Crystal record: Sn5C3Ge2 (Imm2)

This crystal was modelled from Si5C3Ge2 (Imm2; itself made from SiC by substitution) by replacing Si by Sn.

The geometry is from PBE (VASP, 520 eV cutoff) under symmetry constraints. Values from the machine-learned potential PET-OMat-S and r2SCAN (VASP) follow a separate relaxation.

Computing times, on virtual CPUs of a shared server
Method | k-points | Work | Runs | Total CPU time
PBE (VASP) | 8×8×8 or 9×9×9 | 3 cells of 10 atoms, relaxed | 15 | 3.2 h
r2SCAN (VASP) | 8×8×8 or 9×9×9 | 3 cells of 10 atoms, relaxed | 16 | 4 h
PET-OMat-S | n/a | 3 cells of 10 atoms, relaxed, some with phonons and elastic constants | 214 | 2.2 min
This crystal was computed as one of a series. A total includes any relaxation, mostly from another method's geometry, and further runs for band edges, spin states, other properties or references, whose cells and meshes can differ.

The formation energy's elemental references include diamond-cubic C.

Property | Method and value
Formation energy (eV/atom) | PBE gives 0.622, PET-OMat-S gives 0.614
Volume per atom (Å³) | PBE gives 20.95, PET-OMat-S gives 20.91, r2SCAN gives 20.43
Bulk modulus (GPa) | PET-OMat-S gives 75

It has no band gap in PBE.

At 0 K, PET-OMat-S finds no imaginary vibration in a supercell of 80 atoms. In PBE it is unstable against its elements.

The crystal is orthorhombic, Imm2 (No. 44), with a = 3.846 Å, b = 20.011 Å, c = 5.444 Å. Its sites are C 4d (0, 0.0841, 0.002), 2b (0, 1/2, 0.006); Sn 4d (0, 0.1813, 0.196), 4d (0, 0.4151, 0.276), 2a (0, 0, 0.274); Ge 4d (0, 0.3039, 0.010).